Relaxed structures: FeCo6Pt

One point defect at a time was put into FeCo6Pt: Fe vacancy; Co vacancy (next to 8 Co and 4 Pt); Pt vacancy. The perfect cell has 32 atoms. Its lattice was held, and the atoms relaxed.

A neutral Fe vacancy in FeCo6Pt (P4/mmm), 32-atom cell, spin-polarized, relaxed in PBEsol (VASP):
{"group": "I4/mmm", "cell": {"a": 7.096, "c": 14.174}, "sites": [["Co", "8f", 0.25, 0.25, 0.25], ["Co", "8h", 0.2488, 0.2488, 0], ["Co", "16n", 0, 0.2462, 0.1179], ["Co", "16n", 0, 0.2492, 0.3793], ["Fe", "2b", 0, 0, 0.5], ["Fe", "4c", 0, 0.5, 0], ["Pt", "4d", 0, 0.5, 0.25], ["Pt", "4e", 0, 0, 0.2486]]}

A neutral Co vacancy (next to 8 Co and 4 Pt) in FeCo6Pt (P4/mmm), 32-atom cell, spin-polarized, relaxed in PBEsol (VASP):
{"group": "I4/mmm", "cell": {"a": 7.096, "c": 14.174}, "sites": [["Co", "2a", 0, 0, 0], ["Co", "4c", 0, 0.5, 0], ["Co", "4d", 0, 0.5, 0.25], ["Co", "4e", 0, 0, 0.2503], ["Co", "16n", 0, 0.2491, 0.128], ["Co", "16n", 0, 0.2517, 0.3689], ["Fe", "8f", 0.25, 0.25, 0.25], ["Pt", "8h", 0.2415, 0.2415, 0.5]]}

A neutral Pt vacancy in FeCo6Pt (P4/mmm), 32-atom cell, spin-polarized, relaxed in PBEsol (VASP):
{"group": "I4/mmm", "cell": {"a": 7.096, "c": 14.174}, "sites": [["Co", "8f", 0.25, 0.25, 0.25], ["Co", "8h", 0.2384, 0.2384, 0], ["Co", "16n", 0, 0.2441, 0.126], ["Co", "16n", 0, 0.2495, 0.3707], ["Fe", "4d", 0, 0.5, 0.25], ["Fe", "4e", 0, 0, 0.2488], ["Pt", "2b", 0, 0, 0.5], ["Pt", "4c", 0, 0.5, 0]]}
